Relaxed structures: Ca3Al2O6

In Ca3Al2O6, every Al atom was replaced by Sc or In. Each began in the structure of Ca3Al2O6, and the atoms and the lattice relaxed within its symmetry.

Ca3Al2O6 (I4/mmm), relaxed in PBEsol:
{"group": "I4/mmm", "cell": {"a": 3.654, "c": 18.792}, "sites": [["Al", "4e", 0, 0, 0.3977], ["Ca", "2a", 0, 0, 0], ["Ca", "4e", 0, 0, 0.1829], ["O", "4e", 0, 0, 0.3026], ["O", "8g", 0, 0.5, 0.0829]]}

Ca3Sc2O6 (I4/mmm), unstable to distortion according to a learned potential, relaxed in HSE06:
{"group": "I4/mmm", "cell": {"a": 3.984, "c": 19.002}, "sites": [["Ca", "2a", 0, 0, 0], ["Ca", "4e", 0, 0, 0.182], ["O", "4e", 0, 0, 0.2971], ["O", "8g", 0, 0.5, 0.0805], ["Sc", "4e", 0, 0, 0.399]]}

Ca3Sc2O6 (I4/mmm), unstable to distortion according to a learned potential, relaxed in PBEsol:
{"group": "I4/mmm", "cell": {"a": 3.969, "c": 18.839}, "sites": [["Ca", "2a", 0, 0, 0], ["Ca", "4e", 0, 0, 0.1813], ["O", "4e", 0, 0, 0.2967], ["O", "8g", 0, 0.5, 0.08], ["Sc", "4e", 0, 0, 0.3994]]}

Ca3In2O6 (I4/mmm), unstable to distortion according to a learned potential, relaxed in HSE06:
{"group": "I4/mmm", "cell": {"a": 4.054, "c": 19.393}, "sites": [["Ca", "2a", 0, 0, 0], ["Ca", "4e", 0, 0, 0.1843], ["In", "4e", 0, 0, 0.4003], ["O", "4e", 0, 0, 0.2947], ["O", "8g", 0, 0.5, 0.0782]]}

Ca3Sc2O6 (I4/mmm), held on the lattice of Ca3Al2O6, relaxed in HSE06:
{"group": "I4/mmm", "cell": {"a": 3.654, "c": 18.914}, "sites": [["Ca", "2a", 0, 0, 0], ["Ca", "4e", 0, 0, 0.1831], ["O", "4e", 0, 0, 0.2957], ["O", "8g", 0, 0.5, 0.0754], ["Sc", "4e", 0, 0, 0.3979]]}

Ca3Sc2O6 (I4/mmm), held on the lattice of Ca3Al2O6, relaxed in PBEsol:
{"group": "I4/mmm", "cell": {"a": 3.654, "c": 18.792}, "sites": [["Ca", "2a", 0, 0, 0], ["Ca", "4e", 0, 0, 0.1825], ["O", "4e", 0, 0, 0.2951], ["O", "8g", 0, 0.5, 0.0749], ["Sc", "4e", 0, 0, 0.3978]]}
